Magnetic moments of Fe3V2O8 (Cmce)

The starting structure is that of Mn3V2O8 (Cmce), with Mn replaced by Fe.

Method
VASP relaxed the atoms and the lattice in PBE+U, with PBE PAW potentials (O, V_pv, Fe_pv), a 520 eV cutoff, Gaussian smearing of 0.05 eV, U = 3.25 eV on V d, U = 5.3 eV on Fe d and 4×4×3 k-points along the computed cell's own vectors. r2SCAN was run once at that geometry, with no U, from the same starting spins. The spins are collinear and spin–orbit coupling is left out, so no moment has an orbital part. An atom's moment is the part within a sphere round it, so the atoms' moments needn't add up to the cell's. In a test, such moments on V to Ni lay typically 0.2 to 0.4 μB from measured ordered moments. In a test, a search of spin orders like the one below ended with antiparallel spins for three in four known antiferromagnets, and with parallel ones for seven in eight ferromagnets.

Computing times, on virtual CPUs of a shared Intel Xeon server
Method | k-points | Work | Runs | Total CPU time
PBE+U (VASP) | 4×4×3 | 1 cell of 26 atoms, relaxed | 6 | 22 h
r2SCAN (VASP) | 4×4×3 | 1 cell of 26 atoms, fixed geometry | 1 | 2.9 h
A total includes any relaxation, mostly from another method's geometry, and further runs for band edges, spin states, other properties or references, whose cells and meshes can differ.

The PBE+U formation energy is against the pure elements, each relaxed by the same method but with no U on V or Fe. It includes the fitted corrections of Wang et al. (2021) that the Materials Project uses: −0.687 eV for each O, −1.700 eV for each V and −2.256 eV for each Fe. In a test on known compounds, such values lay typically 0.05 eV per atom from measured enthalpies, and over 0.18 in one case of ten. It doesn't show whether the crystal is stable against other compounds.

Structure
The crystal is orthorhombic (Cmce). Its 26-atom cell in extended XYZ format, in Å:
26
Lattice="3.1074 -5.9779 0 3.1074 5.9779 0 0 0 8.4268" pbc="T T T"
O 1.42 -1.392 4.181
O 1.42 1.392 4.246
O 1.687 1.392 8.394
O 1.687 -1.392 0.032
O 4.795 1.392 4.246
O 4.795 -1.392 4.181
O 4.527 -1.392 0.032
O 4.527 1.392 8.394
O 3.107 -0.059 6.306
O 3.107 0.059 2.121
O 3.107 -2.949 6.552
O 3.107 2.949 1.875
O 3.107 -3.029 2.339
O 3.107 -5.919 2.092
O 3.107 5.919 6.334
O 3.107 3.029 6.088
V 3.107 4.521 5.198
V 3.107 -4.521 3.229
V 3.107 1.457 0.985
V 3.107 -1.457 7.442
Fe 1.554 -1.615 2.107
Fe 1.554 1.615 6.32
Fe 4.661 -1.615 2.107
Fe 4.661 1.615 6.32
Fe 3.107 0 4.213
Fe 0 0 0

Spin moments in μB, in the same order of atoms:
PBE+U: 0.01 0.01 0.01 0.01 0.01 0.01 0.01 0.01 0.03 0.03 0.01 0.01 0.01 0.03 0.03 0.01 0.21 0.21 0.21 0.21 3.72 3.72 3.72 3.72 3.73 3.73
r2SCAN: 0.08 0.08 0.08 0.08 0.08 0.08 0.08 0.08 0.10 0.10 0.08 0.08 0.08 0.10 0.10 0.08 −0.01 −0.01 −0.01 −0.01 3.70 3.70 3.70 3.70 3.68 3.68

Results
Property | Method and value
Net spin moment of the 26-atom cell | PBE+U gives 24.00 μB, r2SCAN gives 24.00 μB
Formation energy | PBE+U gives −2.033 eV/atom
Volume | PBE+U gives 12.04 Å³ per atom

In PBE+U the state given has parallel spins, and a gap at the computed k-points. Its spins started with sizes of 3 μB on V and 5 μB on Fe. The crystal was first relaxed from a start with parallel spins, and two other patterns of signs were then tried at that geometry. The first state is the one given. The nearest other had antiparallel spins that don't cancel, with a net moment of 16.00 μB for this cell, and lay within 1 meV per atom of Fe of it, above or below. So small a difference leaves the true order open. The relaxation kept the symmetry of the atoms and their starting spins. Any distortions of under 0.02 Å were then averaged out.